Relaxed structures: SbIn3S4Te2

A uniaxial stress strained SbIn3S4Te2 along [001]. Positive strain is tensile. Indices refer to the conventional cell of the ordered crystal (Cm). The atoms and the rest of the lattice relaxed, so that the only stress is the imposed one.

SbIn3S4Te2 (Cm), relaxed in PBEsol (GPAW):
{"group": "Cm", "cell": {"a": 12.858, "b": 7.548, "c": 7.907, "beta": 125.71}, "sites": [["In", "2a", 0.4412, 0.5, 0.2179], ["In", "4b", 0.1604, 0.2431, 0.0866], ["S", "2a", 0.1075, 0, 0.8298], ["S", "2a", 0.1579, 0, 0.3267], ["S", "4b", 0.3991, 0.2577, 0.3986], ["Sb", "2a", 0.3571, 0.5, 0.5678], ["Te", "2a", 0.0442, 0.5, 0.1774], ["Te", "2a", 0.2063, 0.5, 0.8433]]}

SbIn3S4Te2 (Cm), -1.6% uniaxial strain along [001], relaxed in HSE06 (VASP):
{"group": "Cm", "cell": {"a": 13.151, "b": 7.627, "c": 8.143, "beta": 126.37}, "sites": [["In", "2a", 0.4415, 0.5, 0.2184], ["In", "4b", 0.1597, 0.2478, 0.0902], ["S", "2a", 0.1091, 0, 0.8402], ["S", "2a", 0.1524, 0, 0.3139], ["S", "4b", 0.3988, 0.2639, 0.3975], ["Sb", "2a", 0.3708, 0.5, 0.5748], ["Te", "2a", 0.0353, 0.5, 0.1543], ["Te", "2a", 0.2072, 0.5, 0.856]]}

SbIn3S4Te2 (Cm), -1.6% uniaxial strain along [001], relaxed in PBEsol (GPAW):
{"group": "Cm", "cell": {"a": 12.871, "b": 7.559, "c": 7.783, "beta": 125.29}, "sites": [["In", "2a", 0.4402, 0.5, 0.2157], ["In", "4b", 0.1609, 0.2424, 0.0867], ["S", "2a", 0.107, 0, 0.8261], ["S", "2a", 0.1569, 0, 0.3292], ["S", "4b", 0.3982, 0.2564, 0.398], ["Sb", "2a", 0.3574, 0.5, 0.5708], ["Te", "2a", 0.0471, 0.5, 0.1827], ["Te", "2a", 0.2063, 0.5, 0.8393]]}

SbIn3S4Te2 (Cm), -1.6% uniaxial strain along [001], relaxed in r2SCAN (VASP):
{"group": "Cm", "cell": {"a": 13.181, "b": 7.606, "c": 8.07, "beta": 126.4}, "sites": [["In", "2a", 0.4405, 0.5, 0.2158], ["In", "4b", 0.1596, 0.2485, 0.0922], ["S", "2a", 0.1138, 0, 0.841], ["S", "2a", 0.1528, 0, 0.3191], ["S", "4b", 0.3992, 0.2612, 0.3986], ["Sb", "2a", 0.376, 0.5, 0.5836], ["Te", "2a", 0.0266, 0.5, 0.1418], ["Te", "2a", 0.2058, 0.5, 0.8501]]}

SbIn3S4Te2 (Cm), -0.8% uniaxial strain along [001], relaxed in HSE06 (VASP):
{"group": "Cm", "cell": {"a": 13.151, "b": 7.625, "c": 8.209, "beta": 126.62}, "sites": [["In", "2a", 0.442, 0.5, 0.2197], ["In", "4b", 0.1594, 0.2479, 0.0902], ["S", "2a", 0.1091, 0, 0.8419], ["S", "2a", 0.1528, 0, 0.3128], ["S", "4b", 0.3994, 0.2644, 0.3978], ["Sb", "2a", 0.3705, 0.5, 0.5729], ["Te", "2a", 0.0341, 0.5, 0.1518], ["Te", "2a", 0.2071, 0.5, 0.8581]]}

SbIn3S4Te2 (Cm), -0.8% uniaxial strain along [001], relaxed in PBEsol (GPAW):
{"group": "Cm", "cell": {"a": 12.864, "b": 7.553, "c": 7.846, "beta": 125.5}, "sites": [["In", "2a", 0.4408, 0.5, 0.2169], ["In", "4b", 0.1606, 0.2428, 0.0866], ["S", "2a", 0.1071, 0, 0.8279], ["S", "2a", 0.1575, 0, 0.328], ["S", "4b", 0.3987, 0.2571, 0.3983], ["Sb", "2a", 0.3572, 0.5, 0.5693], ["Te", "2a", 0.0456, 0.5, 0.1799], ["Te", "2a", 0.2064, 0.5, 0.8414]]}

SbIn3S4Te2 (Cm), -0.8% uniaxial strain along [001], relaxed in r2SCAN (VASP):
{"group": "Cm", "cell": {"a": 13.172, "b": 7.605, "c": 8.136, "beta": 126.62}, "sites": [["In", "2a", 0.4411, 0.5, 0.2174], ["In", "4b", 0.1593, 0.2485, 0.092], ["S", "2a", 0.1136, 0, 0.8426], ["S", "2a", 0.1534, 0, 0.3181], ["S", "4b", 0.3998, 0.2617, 0.3989], ["Sb", "2a", 0.3751, 0.5, 0.5811], ["Te", "2a", 0.0258, 0.5, 0.1401], ["Te", "2a", 0.2059, 0.5, 0.8523]]}

SbIn3S4Te2 (Cm), +0.8% uniaxial strain along [001], relaxed in HSE06 (VASP):
{"group": "Cm", "cell": {"a": 13.149, "b": 7.619, "c": 8.341, "beta": 127.2}, "sites": [["In", "2a", 0.4431, 0.5, 0.2224], ["In", "4b", 0.1587, 0.2483, 0.0901], ["S", "2a", 0.1098, 0, 0.8457], ["S", "2a", 0.1537, 0, 0.3107], ["S", "4b", 0.4009, 0.2652, 0.3987], ["Sb", "2a", 0.3705, 0.5, 0.5697], ["Te", "2a", 0.0305, 0.5, 0.1451], ["Te", "2a", 0.2063, 0.5, 0.862]]}

SbIn3S4Te2 (Cm), +0.8% uniaxial strain along [001], relaxed in PBEsol (GPAW):
{"group": "Cm", "cell": {"a": 12.852, "b": 7.544, "c": 7.972, "beta": 125.95}, "sites": [["In", "2a", 0.4416, 0.5, 0.219], ["In", "4b", 0.16, 0.2435, 0.0865], ["S", "2a", 0.1078, 0, 0.8319], ["S", "2a", 0.1584, 0, 0.3254], ["S", "4b", 0.3997, 0.2583, 0.3989], ["Sb", "2a", 0.357, 0.5, 0.5663], ["Te", "2a", 0.0427, 0.5, 0.1745], ["Te", "2a", 0.2062, 0.5, 0.8453]]}

SbIn3S4Te2 (Cm), +0.8% uniaxial strain along [001], relaxed in r2SCAN (VASP):
{"group": "Cm", "cell": {"a": 13.159, "b": 7.6, "c": 8.267, "beta": 127.1}, "sites": [["In", "2a", 0.4424, 0.5, 0.2203], ["In", "4b", 0.1587, 0.2487, 0.0916], ["S", "2a", 0.1136, 0, 0.8459], ["S", "2a", 0.1545, 0, 0.316], ["S", "4b", 0.4011, 0.2626, 0.3995], ["Sb", "2a", 0.3741, 0.5, 0.5769], ["Te", "2a", 0.0233, 0.5, 0.1354], ["Te", "2a", 0.2057, 0.5, 0.8565]]}

SbIn3S4Te2 (Cm), +1.6% uniaxial strain along [001], relaxed in HSE06 (VASP):
{"group": "Cm", "cell": {"a": 13.152, "b": 7.619, "c": 8.407, "beta": 127.47}, "sites": [["In", "2a", 0.4436, 0.5, 0.2236], ["In", "4b", 0.1583, 0.2484, 0.09], ["S", "2a", 0.11, 0, 0.8474], ["S", "2a", 0.154, 0, 0.3095], ["S", "4b", 0.4016, 0.2656, 0.399], ["Sb", "2a", 0.3704, 0.5, 0.5679], ["Te", "2a", 0.0294, 0.5, 0.1427], ["Te", "2a", 0.206, 0.5, 0.864]]}

SbIn3S4Te2 (Cm), +1.6% uniaxial strain along [001], relaxed in PBEsol (GPAW):
{"group": "Cm", "cell": {"a": 12.848, "b": 7.54, "c": 8.036, "beta": 126.19}, "sites": [["In", "2a", 0.4421, 0.5, 0.2201], ["In", "4b", 0.1597, 0.2438, 0.0865], ["S", "2a", 0.1081, 0, 0.8339], ["S", "2a", 0.1589, 0, 0.3241], ["S", "4b", 0.4003, 0.2588, 0.3992], ["Sb", "2a", 0.357, 0.5, 0.5648], ["Te", "2a", 0.0411, 0.5, 0.1717], ["Te", "2a", 0.206, 0.5, 0.8473]]}

SbIn3S4Te2 (Cm), +1.6% uniaxial strain along [001], relaxed in r2SCAN (VASP):
{"group": "Cm", "cell": {"a": 13.155, "b": 7.598, "c": 8.332, "beta": 127.35}, "sites": [["In", "2a", 0.4429, 0.5, 0.2217], ["In", "4b", 0.1584, 0.2488, 0.0914], ["S", "2a", 0.1136, 0, 0.8475], ["S", "2a", 0.155, 0, 0.3149], ["S", "4b", 0.4018, 0.2631, 0.3998], ["Sb", "2a", 0.3736, 0.5, 0.5748], ["Te", "2a", 0.0223, 0.5, 0.1334], ["Te", "2a", 0.2055, 0.5, 0.8585]]}

SbIn3S4Te2 (Cm), +1.6% uniaxial strain along [001], other dimensions held, relaxed in HSE06 (VASP):
{"group": "Cm", "cell": {"a": 13.222, "b": 7.624, "c": 8.407, "beta": 127.33}, "sites": [["In", "2a", 0.4433, 0.5, 0.2229], ["In", "4b", 0.1587, 0.2485, 0.0904], ["S", "2a", 0.1092, 0, 0.8467], ["S", "2a", 0.1525, 0, 0.3081], ["S", "4b", 0.4008, 0.2657, 0.3981], ["Sb", "2a", 0.3711, 0.5, 0.5686], ["Te", "2a", 0.0314, 0.5, 0.1449], ["Te", "2a", 0.2067, 0.5, 0.865]]}

SbIn3S4Te2 (Cm), +1.6% uniaxial strain along [001], other dimensions held, relaxed in PBEsol (GPAW):
{"group": "Cm", "cell": {"a": 12.926, "b": 7.549, "c": 8.036, "beta": 126.15}, "sites": [["In", "2a", 0.4417, 0.5, 0.2197], ["In", "4b", 0.1601, 0.2437, 0.0866], ["S", "2a", 0.1074, 0, 0.8332], ["S", "2a", 0.1573, 0, 0.3228], ["S", "4b", 0.3995, 0.2589, 0.3986], ["Sb", "2a", 0.3575, 0.5, 0.5651], ["Te", "2a", 0.0437, 0.5, 0.1742], ["Te", "2a", 0.2065, 0.5, 0.848]]}

SbIn3S4Te2 (Cm), +1.6% uniaxial strain along [001], other dimensions held, relaxed in r2SCAN (VASP):
{"group": "Cm", "cell": {"a": 13.241, "b": 7.605, "c": 8.332, "beta": 127.31}, "sites": [["In", "2a", 0.4424, 0.5, 0.2209], ["In", "4b", 0.1587, 0.2489, 0.0918], ["S", "2a", 0.1133, 0, 0.8471], ["S", "2a", 0.1533, 0, 0.3134], ["S", "4b", 0.401, 0.2631, 0.3992], ["Sb", "2a", 0.3749, 0.5, 0.5761], ["Te", "2a", 0.0239, 0.5, 0.1346], ["Te", "2a", 0.2059, 0.5, 0.8591]]}
